HfSnPt3Se10 (P3m1)

HfSnPt3Se10 was modelled from ZrSnPt3Se10 (P3m1; itself made from PtSe2 by substitution) by replacing Zr by Hf.

Structure relaxed by r2SCAN+rVV10 in our DFT code. Relaxed separately: rVV10 (our DFT code).

Computing times, on virtual CPUs of a shared AMD EPYC server
Method | k-points | One run
r2SCAN+rVV10 (our DFT code) | 9×9×1 | 1.8 min on 2 CPUs
r2SCAN+rVV10 (VASP) | 9×9×1 | not given
rVV10 (our DFT code) | 9×9×1 | 85 s on 1 CPU
MS-PBEl (VASP) | 9×9×1 | not given
r2SCAN (VASP) | 9×9×1 | not given
HSE06 (our DFT code) | 9×9×1 | 89 s on 8 CPUs
One run is the wall time to compute the 15-atom cell from scratch, at fixed geometry with those k-points, plus any analysis of its bands, orbitals and charges, which differs between methods.

The crystal is trigonal (P3m1). Its primitive cell in POSCAR format:
HfSnPt3Se10
1.0
-1.8747 3.247 0
-1.8747 -3.247 0
0 0 28.2722
Se Hf Sn Pt
10 1 1 3
Direct
0.6667 0.3333 0.1379
0.3333 0.6667 0.0457
0.6667 0.3333 0.3336
0.3333 0.6667 0.2289
0.6667 0.3333 0.5538
0.3333 0.6667 0.4441
0.6667 0.3333 0.7714
0.3333 0.6667 0.6672
0.6667 0.3333 0.9547
0.3333 0.6667 0.8625
0 0 0.389
0 0 0.6104
0 0 0.0002
0 0 0.1831
0 0 0.8173

Hf has 6 Se at 2.67 Å; Sn has 6 Se at 2.69 to 2.70 Å; Pt has 6 Se at 2.51 to 2.52 Å.

Method | Formation energy (eV/atom) | Volume per atom (Å³)
r2SCAN+rVV10 | −0.660 | 22.95
rVV10 | −0.524 | 23.67

It has no band gap in r2SCAN+rVV10.